Relaxed structures: WSiC2

Biaxial strain was applied to WSiC2 in the (0001) plane. Positive strain is tensile. Indices refer to the conventional cell of the ordered crystal (P63mc). The atoms and the rest of the lattice relaxed, so that the only stress is the imposed one.

WSiC2 (P63mc), -1.5% biaxial strain in the (0001) plane, relaxed in PBE:
{"group": "P6_3mc", "cell": {"a": 3.059, "c": 11.369}, "sites": [["C", "2a", 0, 0, 0.0088], ["C", "2b", "1/3", "2/3", 0.7326], ["Si", "2b", "1/3", "2/3", 0.5603], ["W", "2a", 0, 0, 0.3222]]}

WSiC2 (P63mc), +1.5% biaxial strain in the (0001) plane, relaxed in PBE:
{"group": "P6_3mc", "cell": {"a": 3.152, "c": 11.186}, "sites": [["C", "2a", 0, 0, 0.0095], ["C", "2b", "1/3", "2/3", 0.7352], ["Si", "2b", "1/3", "2/3", 0.5595], ["W", "2a", 0, 0, 0.3198]]}

WSiC2 (P63mc), +3% biaxial strain in the (0001) plane, relaxed in PBE:
{"group": "P6_3mc", "cell": {"a": 3.199, "c": 11.092}, "sites": [["C", "2a", 0, 0, 0.0096], ["C", "2b", "1/3", "2/3", 0.7365], ["Si", "2b", "1/3", "2/3", 0.5593], ["W", "2a", 0, 0, 0.3186]]}

WSiC2 (P63mc), +3% biaxial strain in the (0001) plane, other dimensions held, relaxed in PBE:
{"group": "P6_3mc", "cell": {"a": 3.199, "c": 11.279}, "sites": [["C", "2a", 0, 0, 0.0089], ["C", "2b", "1/3", "2/3", 0.7366], ["Si", "2b", "1/3", "2/3", 0.5594], ["W", "2a", 0, 0, 0.3191]]}
